Relaxed structures: Sr2Pd2Bi3

Films of Sr2Pd2Bi3 with (100) faces were cut to different thicknesses. Each has the bulk's composition, and bare surfaces. Indices refer to the conventional cell of the ordered crystal (C2/m). The in-plane lattice was held at the bulk's, and all atoms relaxed.

Sr2Pd2Bi3 (C2/m), relaxed in PBEsol:
{"group": "C2/m", "cell": {"a": 11.326, "b": 4.485, "c": 7.93, "beta": 111.24}, "sites": [["Bi", "2a", 0, 0, 0], ["Bi", "4i", 0.1251, 0, 0.4506], ["Pd", "4i", 0.1439, 0.5, 0.2435], ["Sr", "4i", 0.1497, 0.5, 0.7955]]}

The (100) surface of Sr2Pd2Bi3 (C2/m), 5.3 Å film, relaxed in r2SCAN:
7
Lattice="7.9406 0 0 0 4.5693 0 0 0 16.1653" pbc="T T F"
Sr 7.755 0 6.538
Bi 5.215 2.285 6.697
Pd 3.701 0 6.935
Bi 2.062 2.285 8.083
Pd 0.424 0 9.231
Bi 6.85 2.285 9.468
Sr 4.31 0 9.628

The (100) surface of Sr2Pd2Bi3 (C2/m), 5.3 Å film, relaxed in PBEsol:
7
Lattice="7.9298 0 0 0 4.4856 0 0 0 16.1653" pbc="T T F"
Sr 7.743 0 6.519
Bi 5.195 2.243 6.716
Pd 3.648 0 6.978
Bi 2.06 2.243 8.083
Pd 0.472 0 9.187
Bi 6.854 2.243 9.449
Sr 4.306 0 9.646

The (100) surface of Sr2Pd2Bi3 (C2/m), 10.6 Å film, relaxed in r2SCAN:
14
Lattice="7.9406 0 0 0 4.5693 0 0 0 21.4486" pbc="T T F"
Bi 5.298 2.285 6.37
Sr 0.042 0 6.659
Pd 3.838 0 6.924
Bi 2.376 2.285 7.944
Bi 6.948 2.285 9.144
Pd 0.432 0 9.727
Sr 4.456 0 9.771
Sr 1.731 2.285 11.677
Pd 5.755 2.285 11.721
Bi 7.179 0 12.305
Bi 3.811 0 13.504
Pd 2.349 2.285 14.525
Sr 6.145 2.285 14.789
Bi 0.889 0 15.079

The (100) surface of Sr2Pd2Bi3 (C2/m), 10.6 Å film, relaxed in PBEsol:
14
Lattice="7.9298 0 0 0 4.4856 0 0 0 21.4486" pbc="T T F"
Bi 5.152 2.243 6.505
Sr 7.796 0 6.681
Pd 3.667 0 6.989
Bi 2.177 2.243 8.078
Bi 6.877 2.243 9.253
Pd 0.573 0 9.636
Sr 4.374 0 9.776
Sr 1.805 2.243 11.673
Pd 5.606 2.243 11.813
Bi 7.232 0 12.196
Bi 4.002 0 13.371
Pd 2.511 2.243 14.46
Sr 6.313 2.243 14.768
Bi 1.027 0 14.944

The (100) surface of Sr2Pd2Bi3 (C2/m), 15.9 Å film, relaxed in r2SCAN:
21
Lattice="7.9406 0 0 0 4.5693 0 0 0 26.7319" pbc="T T F"
Bi 5.195 2.285 6.385
Sr 7.835 0 6.587
Pd 3.748 0 6.907
Bi 2.224 2.285 8.018
Bi 6.906 2.285 9.157
Pd 0.603 0 9.56
Sr 4.403 0 9.715
Sr 1.835 2.285 11.771
Pd 5.615 2.285 11.857
Bi 7.223 0 12.045
Bi 4.125 0 13.366
Bi 1.026 0 14.687
Pd 2.635 2.285 14.875
Sr 6.415 2.285 14.961
Sr 3.846 0 17.017
Pd 7.646 0 17.172
Bi 1.344 2.285 17.575
Bi 6.026 2.285 18.714
Pd 4.502 0 19.825
Sr 0.415 0 20.145
Bi 3.055 2.285 20.347

The (100) surface of Sr2Pd2Bi3 (C2/m), 15.9 Å film, relaxed in PBEsol:
21
Lattice="7.9298 0 0 0 4.4856 0 0 0 26.7319" pbc="T T F"
Bi 5.117 2.243 6.513
Sr 7.761 0 6.658
Pd 3.631 0 6.994
Bi 2.134 2.243 8.1
Bi 6.854 2.243 9.258
Pd 0.627 0 9.6
Sr 4.322 0 9.772
Sr 1.834 2.243 11.791
Pd 5.522 2.243 11.856
Bi 7.189 0 12.051
Bi 4.119 0 13.366
Bi 1.049 0 14.681
Pd 2.716 2.243 14.876
Sr 6.405 2.243 14.941
Sr 3.916 0 16.96
Pd 7.611 0 17.132
Bi 1.385 2.243 17.474
Bi 6.104 2.243 18.632
Pd 4.607 0 19.738
Sr 0.477 0 20.074
Bi 3.122 2.243 20.219
